Relaxed structures: Ti2Cu3

Shear strain was applied to Ti2Cu3 between [100] and [001]. The strain is the decrease of the right angle between them, in hundredths of a radian. Only the atoms relaxed in the strained cells.

Ti2Cu3 (P4/nmm), spin-polarized, relaxed in r2SCAN:
{"group": "P4/nmm", "origin": 2, "cell": {"a": 3.118, "c": 13.927}, "sites": [["Cu", "2c", 0.25, 0.25, 0.1642], ["Cu", "2c", 0.25, 0.25, 0.5445], ["Cu", "2c", 0.25, 0.25, 0.7451], ["Ti", "2c", 0.25, 0.25, 0.3541], ["Ti", "2c", 0.25, 0.25, 0.9393]]}

Ti2Cu3 (P4/nmm), spin-polarized, relaxed in HSE06:
{"group": "P4/nmm", "origin": 2, "cell": {"a": 3.125, "c": 14.062}, "sites": [["Cu", "2c", 0.25, 0.25, 0.1637], ["Cu", "2c", 0.25, 0.25, 0.5445], ["Cu", "2c", 0.25, 0.25, 0.7455], ["Ti", "2c", 0.25, 0.25, 0.3542], ["Ti", "2c", 0.25, 0.25, 0.9406]]}

Ti2Cu3 (P4/nmm), +1.12% shear strain between [100] and [001], spin-polarized, relaxed in r2SCAN:
{"group": "P2_1/m", "cell": {"a": 3.118, "b": 3.118, "c": 13.927, "beta": 90.64}, "sites": [["Cu", "2e", 0.2497, 0.75, 0.7451], ["Cu", "2e", 0.2498, 0.75, 0.5445], ["Cu", "2e", 0.2513, 0.75, 0.1642], ["Ti", "2e", 0.2487, 0.75, 0.9393], ["Ti", "2e", 0.2503, 0.75, 0.3541]]}

Ti2Cu3 (P4/nmm), +1.12% shear strain between [100] and [001], spin-polarized, relaxed in PBEsol:
{"group": "P2_1/m", "cell": {"a": 3.107, "b": 3.107, "c": 13.774, "beta": 90.64}, "sites": [["Cu", "2e", 0.2497, 0.75, 0.7446], ["Cu", "2e", 0.2499, 0.75, 0.5447], ["Cu", "2e", 0.2511, 0.75, 0.1639], ["Ti", "2e", 0.2489, 0.75, 0.9393], ["Ti", "2e", 0.2503, 0.75, 0.3543]]}

Ti2Cu3 (P4/nmm), +1.12% shear strain between [100] and [001], spin-polarized, relaxed in HSE06:
{"group": "P2_1/m", "cell": {"a": 3.125, "b": 3.125, "c": 14.064, "beta": 90.64}, "sites": [["Cu", "2e", 0.2497, 0.75, 0.7455], ["Cu", "2e", 0.2498, 0.75, 0.5445], ["Cu", "2e", 0.2513, 0.75, 0.1637], ["Ti", "2e", 0.2484, 0.75, 0.9406], ["Ti", "2e", 0.2503, 0.75, 0.3542]]}

Ti2Cu3 (P4/nmm), +2.25% shear strain between [100] and [001], spin-polarized, relaxed in r2SCAN:
{"group": "P2_1/m", "cell": {"a": 3.118, "b": 3.118, "c": 13.927, "beta": 91.29}, "sites": [["Cu", "2e", 0.2493, 0.75, 0.7451], ["Cu", "2e", 0.2495, 0.75, 0.5445], ["Cu", "2e", 0.2527, 0.75, 0.1642], ["Ti", "2e", 0.2473, 0.75, 0.9393], ["Ti", "2e", 0.2507, 0.75, 0.3541]]}

Ti2Cu3 (P4/nmm), +2.25% shear strain between [100] and [001], spin-polarized, relaxed in PBEsol:
{"group": "P2_1/m", "cell": {"a": 3.107, "b": 3.107, "c": 13.775, "beta": 91.29}, "sites": [["Cu", "2e", 0.2494, 0.75, 0.7446], ["Cu", "2e", 0.2498, 0.75, 0.5447], ["Cu", "2e", 0.2523, 0.75, 0.1639], ["Ti", "2e", 0.2477, 0.75, 0.9393], ["Ti", "2e", 0.2506, 0.75, 0.3543]]}

Ti2Cu3 (P4/nmm), +2.25% shear strain between [100] and [001], spin-polarized, relaxed in HSE06:
{"group": "P2_1/m", "cell": {"a": 3.126, "b": 3.125, "c": 14.065, "beta": 91.29}, "sites": [["Cu", "2e", 0.2494, 0.75, 0.7455], ["Cu", "2e", 0.2495, 0.75, 0.5445], ["Cu", "2e", 0.2527, 0.75, 0.1637], ["Ti", "2e", 0.2468, 0.75, 0.9406], ["Ti", "2e", 0.2505, 0.75, 0.3542]]}

Ti2Cu3 (P4/nmm), +3.38% shear strain between [100] and [001], spin-polarized, relaxed in r2SCAN:
{"group": "P2_1/m", "cell": {"a": 3.118, "b": 3.118, "c": 13.928, "beta": 91.94}, "sites": [["Cu", "2e", 0.249, 0.75, 0.7451], ["Cu", "2e", 0.2493, 0.75, 0.5445], ["Cu", "2e", 0.254, 0.75, 0.1642], ["Ti", "2e", 0.2459, 0.75, 0.9393], ["Ti", "2e", 0.251, 0.75, 0.3541]]}

Ti2Cu3 (P4/nmm), +3.38% shear strain between [100] and [001], spin-polarized, relaxed in PBEsol:
{"group": "P2_1/m", "cell": {"a": 3.108, "b": 3.107, "c": 13.776, "beta": 91.94}, "sites": [["Cu", "2e", 0.2491, 0.75, 0.7446], ["Cu", "2e", 0.2497, 0.75, 0.5447], ["Cu", "2e", 0.2535, 0.75, 0.1639], ["Ti", "2e", 0.2465, 0.75, 0.9393], ["Ti", "2e", 0.251, 0.75, 0.3543]]}

Ti2Cu3 (P4/nmm), +3.38% shear strain between [100] and [001], spin-polarized, relaxed in HSE06:
{"group": "P2_1/m", "cell": {"a": 3.126, "b": 3.125, "c": 14.066, "beta": 91.94}, "sites": [["Cu", "2e", 0.249, 0.75, 0.7455], ["Cu", "2e", 0.2492, 0.75, 0.5445], ["Cu", "2e", 0.2541, 0.75, 0.1637], ["Ti", "2e", 0.2453, 0.75, 0.9406], ["Ti", "2e", 0.2508, 0.75, 0.3542]]}
